Relaxed structures: Y2SbO2

In Y2SbO2, every Y atom was replaced by Sc or La. Each began in the structure of Y2SbO2, and the atoms and the lattice relaxed within its symmetry.

Y2SbO2 (I4/mmm), relaxed in BEEF-vdW (VASP):
{"group": "I4/mmm", "cell": {"a": 3.876, "c": 13.361}, "sites": [["O", "4d", 0, 0.5, 0.25], ["Sb", "2a", 0, 0, 0], ["Y", "4e", 0, 0, 0.3336]]}

Sc2SbO2 (I4/mmm), relaxed in r2SCAN (VASP):
{"group": "I4/mmm", "cell": {"a": 3.634, "c": 12.602}, "sites": [["O", "4d", 0, 0.5, 0.25], ["Sb", "2a", 0, 0, 0], ["Sc", "4e", 0, 0, 0.3299]]}

Sc2SbO2 (I4/mmm), relaxed in BEEF-vdW (VASP):
{"group": "I4/mmm", "cell": {"a": 3.668, "c": 12.703}, "sites": [["O", "4d", 0, 0.5, 0.25], ["Sb", "2a", 0, 0, 0], ["Sc", "4e", 0, 0, 0.3293]]}

La2SbO2 (I4/mmm), relaxed in r2SCAN (VASP):
{"group": "I4/mmm", "cell": {"a": 4.049, "c": 14.03}, "sites": [["La", "4e", 0, 0, 0.3373], ["O", "4d", 0, 0.5, 0.25], ["Sb", "2a", 0, 0, 0]]}

La2SbO2 (I4/mmm), relaxed in BEEF-vdW (VASP):
{"group": "I4/mmm", "cell": {"a": 4.084, "c": 14.082}, "sites": [["La", "4e", 0, 0, 0.3374], ["O", "4d", 0, 0.5, 0.25], ["Sb", "2a", 0, 0, 0]]}

La2SbO2 (I4/mmm), held on the lattice of Y2SbO2, relaxed in r2SCAN (VASP):
{"group": "I4/mmm", "cell": {"a": 3.841, "c": 13.293}, "sites": [["La", "4e", 0, 0, 0.3446], ["O", "4d", 0, 0.5, 0.25], ["Sb", "2a", 0, 0, 0]]}

La2SbO2 (I4/mmm), held on the lattice of Y2SbO2, relaxed in PBEsol (VASP):
{"group": "I4/mmm", "cell": {"a": 3.809, "c": 13.137}, "sites": [["La", "4e", 0, 0, 0.3454], ["O", "4d", 0, 0.5, 0.25], ["Sb", "2a", 0, 0, 0]]}

La2SbO2 (I4/mmm), held on the lattice of Y2SbO2, relaxed in BEEF-vdW (VASP):
{"group": "I4/mmm", "cell": {"a": 3.876, "c": 13.361}, "sites": [["La", "4e", 0, 0, 0.3445], ["O", "4d", 0, 0.5, 0.25], ["Sb", "2a", 0, 0, 0]]}
